Magnetic moments of Bi2Mn2Al2O9 (Pbam)

The starting structure is that of Bi2Fe2Ga2O9 (Pbam), with Fe replaced by Mn, and Ga replaced by Al.

VASP relaxed the atoms and the lattice in PBE+U, with PBE PAW potentials (O, Al, Mn_pv, Bi), a 520 eV cutoff, Gaussian smearing of 0.05 eV, U = 3.9 eV on Mn d and 3×3×4 k-points along the computed cell's own vectors. r2SCAN was run once at that geometry, with no U, from the same starting spins. The spins are collinear and spin–orbit coupling is left out, so no moment has an orbital part. An atom's moment is the part within a sphere round it, so the atoms' moments needn't add up to the cell's. In a test, such moments on V to Ni lay typically 0.2 to 0.4 μB from measured ordered moments. In a test, a search of spin orders like the one below ended with antiparallel spins for three in four known antiferromagnets, and with parallel ones for seven in eight ferromagnets.

Computing times, on virtual CPUs of a shared Intel Xeon server
Method | k-points | Work | Runs | Total CPU time
PBE+U (VASP) | 3×3×4 | 1 cell of 30 atoms, relaxed | 6 | 2.4 h
r2SCAN (VASP) | 3×3×4 | 1 cell of 30 atoms, fixed geometry | 1 | 47 min
A total includes any relaxation, mostly from another method's geometry, and further runs for band edges, spin states, other properties or references, whose cells and meshes can differ.

The PBE+U formation energy is against the pure elements, each relaxed by the same method but with no U on Mn. It includes the fitted corrections of Wang et al. (2021) that the Materials Project uses: −0.687 eV for each O and −1.668 eV for each Mn. In a test on known compounds, such values lay typically 0.05 eV per atom from measured enthalpies, and over 0.18 in one case of ten. It doesn't show whether the crystal is stable against other compounds.

The crystal is orthorhombic (Pbam). Its 30-atom cell in fractional coordinates:
a, b, c = 7.946, 8.754, 5.851 Å; α, β, γ = 90°, 90°, 90°
O 0.625 0.7311 0.2509
O 0.375 0.2689 0.7491
O 0.125 0.7689 0.2509
O 0.3508 0.555 0
O 0.6492 0.445 0
O 0.125 0.7689 0.7491
O 0.375 0.2689 0.2509
O 0 0.5 0.5
O 0.875 0.2311 0.7491
O 0.8508 0.945 0
O 0.3556 0.5764 0.5
O 0.8556 0.9236 0.5
O 0.1492 0.055 0
O 0.1444 0.0764 0.5
O 0.5 0 0.5
O 0.6444 0.4236 0.5
O 0.625 0.7311 0.7491
O 0.875 0.2311 0.2509
Al 0.6435 0.85 0.5
Al 0.8565 0.35 0.5
Al 0.1435 0.65 0.5
Al 0.3565 0.15 0.5
Mn 0.5 0.5 0.7415
Mn 0 0 0.2585
Mn 0 0 0.7415
Mn 0.5 0.5 0.2585
Bi 0.6809 0.1894 0
Bi 0.3191 0.8106 0
Bi 0.1809 0.3106 0
Bi 0.8191 0.6894 0

Spin moments in μB, in the same order of atoms:
PBE+U: −0.03 0.03 0.03 0.00 0.00 −0.03 −0.03 0.00 −0.03 0.00 0.00 0.00 0.00 0.00 0.00 0.00 0.03 0.03 0.00 0.00 0.00 0.00 3.83 3.83 −3.83 −3.83 0.00 0.00 0.00 0.00
r2SCAN: −0.04 0.04 0.04 0.00 0.00 −0.04 −0.04 0.00 −0.04 0.00 0.00 0.00 0.00 0.00 0.00 0.00 0.04 0.04 0.00 0.00 0.00 0.00 3.70 3.70 −3.70 −3.70 0.00 0.00 0.00 0.00

Property | Method and value
Net spin moment of the 30-atom cell | PBE+U gives 0.00 μB, r2SCAN gives 0.00 μB
Formation energy | PBE+U gives −2.371 eV/atom
Volume | PBE+U gives 13.57 Å³ per atom

In PBE+U the state given has antiparallel spins that cancel, and a gap at the computed k-points. Its spins started with sizes of 5 μB on Mn. The crystal was first relaxed from a start with parallel spins, and two other patterns of signs were then tried at that geometry. The lower lay 37 meV per atom of Mn below the first state, so it was relaxed in its turn and is the one given. The first had parallel spins, with a net moment of 16.00 μB for this cell. An order that wasn't tried may lie lower. The relaxation kept the symmetry of the atoms and their starting spins. Any distortions of under 0.02 Å were then averaged out.